Relaxed structures: Sr3Rh2Zn

In Sr3Rh2Zn, one Sr atom in 12 was replaced by Ca, Ba or La. All runs used one cell of 24 atoms, in which the atoms and the lattice relaxed.

Sr3Rh2Zn (R-3c), relaxed in HSE06:
{"group": "R-3c", "cell": {"a": 8.777, "c": 15.066}, "sites": [["Rh", "12c", 0, 0, 0.1621], ["Sr", "18e", 0, 0.3171, 0.25], ["Zn", "6b", 0, 0, 0]]}

Sr3Rh2Zn (R-3c), relaxed in HISS:
{"group": "R-3c", "cell": {"a": 8.751, "c": 15.093}, "sites": [["Rh", "12c", 0, 0, 0.1613], ["Sr", "18e", 0, 0.3163, 0.25], ["Zn", "6b", 0, 0, 0]]}

Ca substituting for Sr in Sr3Rh2Zn (R-3c), 1 in 12, relaxed in r2SCAN:
{"group": "C2", "cell": {"a": 15.113, "b": 8.74, "c": 11.153, "beta": 116.94}, "sites": [["Ca", "2a", 0, 0.6942, 0], ["Rh", "4c", 0.0431, 0.3824, 0.1303], ["Rh", "4c", 0.0443, 0.8754, 0.6313], ["Rh", "4c", 0.2028, 0.8724, 0.1187], ["Rh", "4c", 0.2059, 0.3754, 0.6193], ["Sr", "2b", 0, 0.1945, 0.5], ["Sr", "4c", 0.0894, 0.0325, 0.2487], ["Sr", "4c", 0.0901, 0.5357, 0.7522], ["Sr", "4c", 0.1594, 0.2158, 0.0003], ["Sr", "4c", 0.1596, 0.7145, 0.4998], ["Sr", "4c", 0.248, 0.5559, 0.2468], ["Zn", "4c", 0.1228, 0.8722, 0.8757], ["Zn", "4c", 0.1251, 0.3735, 0.3747]]}

Ca substituting for Sr in Sr3Rh2Zn (R-3c), 1 in 12, relaxed in PBEsol:
{"group": "C2", "cell": {"a": 14.895, "b": 8.613, "c": 11.092, "beta": 116.67}, "sites": [["Ca", "2b", 0, 0.9438, 0.5], ["Rh", "4c", 0.043, 0.632, 0.6302], ["Rh", "4c", 0.0443, 0.1254, 0.1311], ["Rh", "4c", 0.2029, 0.1223, 0.6189], ["Rh", "4c", 0.206, 0.6254, 0.1195], ["Sr", "2a", 0, 0.4444, 0], ["Sr", "4c", 0.0894, 0.2832, 0.7486], ["Sr", "4c", 0.0904, 0.7855, 0.252], ["Sr", "4c", 0.1594, 0.9648, 0.9994], ["Sr", "4c", 0.1595, 0.4657, 0.5002], ["Sr", "4c", 0.2482, 0.8057, 0.7469], ["Zn", "4c", 0.1226, 0.1221, 0.3756], ["Zn", "4c", 0.1251, 0.6238, 0.8747]]}

Ca substituting for Sr in Sr3Rh2Zn (R-3c), 1 in 12, relaxed in HSE06:
{"group": "C2", "cell": {"a": 15.112, "b": 8.746, "c": 11.239, "beta": 116.73}, "sites": [["Ca", "2b", 0, 0.9421, 0.5], ["Rh", "4c", 0.0434, 0.6323, 0.6312], ["Rh", "4c", 0.0447, 0.1255, 0.1324], ["Rh", "4c", 0.2027, 0.1227, 0.6178], ["Rh", "4c", 0.2054, 0.6255, 0.1182], ["Sr", "2a", 0, 0.4421, 0], ["Sr", "4c", 0.0907, 0.2806, 0.7491], ["Sr", "4c", 0.0912, 0.7843, 0.2526], ["Sr", "4c", 0.1579, 0.4669, 0.5005], ["Sr", "4c", 0.1582, 0.9655, 0.0004], ["Sr", "4c", 0.2478, 0.8088, 0.7466], ["Zn", "4c", 0.1231, 0.1225, 0.3757], ["Zn", "4c", 0.1252, 0.6234, 0.8746]]}

Ba substituting for Sr in Sr3Rh2Zn (R-3c), 1 in 12, relaxed in r2SCAN:
{"group": "C2", "cell": {"a": 15.281, "b": 8.789, "c": 11.196, "beta": 117.15}, "sites": [["Ba", "2a", 0, 0.6903, 0], ["Rh", "4c", 0.0433, 0.8747, 0.6303], ["Rh", "4c", 0.0438, 0.3718, 0.1311], ["Rh", "4c", 0.207, 0.3749, 0.619], ["Rh", "4c", 0.2081, 0.876, 0.1186], ["Sr", "2b", 0, 0.1946, 0.5], ["Sr", "4c", 0.0903, 0.0361, 0.2503], ["Sr", "4c", 0.0908, 0.5343, 0.7476], ["Sr", "4c", 0.1602, 0.7157, 0.5002], ["Sr", "4c", 0.1602, 0.2148, 0.9999], ["Sr", "4c", 0.2481, 0.0555, 0.7466], ["Zn", "4c", 0.1248, 0.3762, 0.3752], ["Zn", "4c", 0.1269, 0.8775, 0.8738]]}

Ba substituting for Sr in Sr3Rh2Zn (R-3c), 1 in 12, relaxed in PBEsol:
{"group": "C2", "cell": {"a": 15.047, "b": 8.657, "c": 11.132, "beta": 116.88}, "sites": [["Ba", "2a", 0, 0.6906, 0], ["Rh", "4c", 0.0433, 0.8747, 0.6301], ["Rh", "4c", 0.0436, 0.3729, 0.1309], ["Rh", "4c", 0.207, 0.3749, 0.6192], ["Rh", "4c", 0.2076, 0.8756, 0.1187], ["Sr", "2b", 0, 0.1946, 0.5], ["Sr", "4c", 0.0903, 0.0357, 0.2504], ["Sr", "4c", 0.0909, 0.5343, 0.7479], ["Sr", "4c", 0.16, 0.215, 0], ["Sr", "4c", 0.1601, 0.7156, 0.5001], ["Sr", "4c", 0.2483, 0.0556, 0.7468], ["Zn", "4c", 0.1248, 0.3759, 0.3753], ["Zn", "4c", 0.1268, 0.8773, 0.8738]]}

Ba substituting for Sr in Sr3Rh2Zn (R-3c), 1 in 12, relaxed in HSE06:
{"group": "C2", "cell": {"a": 15.281, "b": 8.783, "c": 11.281, "beta": 116.89}, "sites": [["Ba", "2a", 0, 0.6868, 0], ["Rh", "4c", 0.0435, 0.8746, 0.6312], ["Rh", "4c", 0.0442, 0.3725, 0.1322], ["Rh", "4c", 0.2066, 0.3747, 0.6178], ["Rh", "4c", 0.2077, 0.8757, 0.1175], ["Sr", "2b", 0, 0.1918, 0.5], ["Sr", "4c", 0.0919, 0.0354, 0.2501], ["Sr", "4c", 0.0924, 0.5331, 0.747], ["Sr", "4c", 0.1589, 0.7172, 0.4993], ["Sr", "4c", 0.159, 0.2163, 0.9995], ["Sr", "4c", 0.2477, 0.0578, 0.7463], ["Zn", "4c", 0.1247, 0.3763, 0.3752], ["Zn", "4c", 0.1263, 0.877, 0.8738]]}

La substituting for Sr in Sr3Rh2Zn (R-3c), 1 in 12, relaxed in r2SCAN:
{"group": "C2", "cell": {"a": 15.181, "b": 8.7, "c": 11.261, "beta": 117.54}, "sites": [["La", "2b", 0, 0.9353, 0.5], ["Rh", "4c", 0.0404, 0.6423, 0.631], ["Rh", "4c", 0.0443, 0.1249, 0.13], ["Rh", "4c", 0.1912, 0.111, 0.6145], ["Rh", "4c", 0.2098, 0.6244, 0.1207], ["Sr", "2a", 0, 0.4448, 0], ["Sr", "4c", 0.0882, 0.2901, 0.7501], ["Sr", "4c", 0.0966, 0.784, 0.2466], ["Sr", "4c", 0.1582, 0.9666, 0.9924], ["Sr", "4c", 0.1591, 0.4653, 0.4986], ["Sr", "4c", 0.2477, 0.301, 0.2446], ["Zn", "4c", 0.1232, 0.6283, 0.8764], ["Zn", "4c", 0.1232, 0.122, 0.3725]]}

La substituting for Sr in Sr3Rh2Zn (R-3c), 1 in 12, relaxed in PBEsol:
{"group": "C2", "cell": {"a": 14.946, "b": 8.578, "c": 11.197, "beta": 117.28}, "sites": [["La", "2a", 0, 0.6869, 0], ["Rh", "4c", 0.0403, 0.3932, 0.1309], ["Rh", "4c", 0.0442, 0.8747, 0.6298], ["Rh", "4c", 0.1904, 0.8607, 0.1146], ["Rh", "4c", 0.2098, 0.3742, 0.6209], ["Sr", "2b", 0, 0.1951, 0.5], ["Sr", "4c", 0.0883, 0.0396, 0.2511], ["Sr", "4c", 0.0969, 0.5335, 0.7475], ["Sr", "4c", 0.1581, 0.7161, 0.493], ["Sr", "4c", 0.1586, 0.2154, 0.9993], ["Sr", "4c", 0.2477, 0.0513, 0.7447], ["Zn", "4c", 0.1233, 0.378, 0.3764], ["Zn", "4c", 0.1234, 0.8722, 0.8726]]}

La substituting for Sr in Sr3Rh2Zn (R-3c), 1 in 12, relaxed in HSE06:
{"group": "C2", "cell": {"a": 15.173, "b": 8.69, "c": 11.359, "beta": 117.24}, "sites": [["La", "2b", 0, 0.9313, 0.5], ["Rh", "4c", 0.0411, 0.6442, 0.6322], ["Rh", "4c", 0.0445, 0.1249, 0.1311], ["Rh", "4c", 0.1908, 0.1104, 0.613], ["Rh", "4c", 0.2092, 0.6237, 0.1192], ["Sr", "2a", 0, 0.4417, 0], ["Sr", "4c", 0.0901, 0.288, 0.7502], ["Sr", "4c", 0.098, 0.783, 0.2464], ["Sr", "4c", 0.157, 0.9678, 0.9924], ["Sr", "4c", 0.1572, 0.4674, 0.4983], ["Sr", "4c", 0.2473, 0.3038, 0.2448], ["Zn", "4c", 0.1226, 0.1217, 0.3724], ["Zn", "4c", 0.1232, 0.6285, 0.8763]]}

La substituting for Sr in Sr3Rh2Zn (R-3c), 1 in 12, relaxed in HISS:
{"group": "C2", "cell": {"a": 15.125, "b": 8.647, "c": 11.394, "beta": 117.02}, "sites": [["La", "2b", 0, 0.9282, 0.5], ["Rh", "4c", 0.042, 0.645, 0.6338], ["Rh", "4c", 0.045, 0.125, 0.1325], ["Rh", "4c", 0.1909, 0.1106, 0.6113], ["Rh", "4c", 0.2083, 0.6237, 0.1173], ["Sr", "2a", 0, 0.4407, 0], ["Sr", "4c", 0.091, 0.287, 0.7501], ["Sr", "4c", 0.0983, 0.7828, 0.2461], ["Sr", "4c", 0.1565, 0.9681, 0.9926], ["Sr", "4c", 0.1568, 0.4681, 0.4981], ["Sr", "4c", 0.2469, 0.3053, 0.2445], ["Zn", "4c", 0.1222, 0.1217, 0.3722], ["Zn", "4c", 0.1234, 0.6284, 0.8764]]}
